Relaxed structures: AgLiIn2Te4

The Ag and In atoms of AgLiIn2Te4 were arranged in different patterns on the sites that they share. All patterns used one cell of 16 atoms with 6 of these sites, and the atoms and the lattice relaxed.

AgLiIn2Te4 (C2), relaxed in PBEsol (GPAW):
{"group": "C2", "cell": {"a": 9.075, "b": 12.632, "c": 6.418, "beta": 134.98}, "sites": [["Ag", "2a", 0, 0, 0], ["In", "2a", 0, 0.5, 0], ["In", "2b", 0, 0.7501, 0.5], ["Li", "2b", 0, 0.2498, 0.5], ["Te", "4c", 0.2421, 0.1257, 0.991], ["Te", "4c", 0.2487, 0.3743, 0.5067]]}

AgLiIn2Te4 (Fmm2), relaxed in PBEsol (GPAW):
{"group": "Fmm2", "cell": {"a": 8.944, "b": 8.949, "c": 12.94}, "sites": [["Ag", "4a", 0, 0, 0.2499], ["In", "8b", 0.25, 0.25, 0], ["Li", "4a", 0, 0, 0.7501], ["Te", "8c", 0, 0.2477, 0.8694], ["Te", "8d", 0.2475, 0, 0.6306]]}
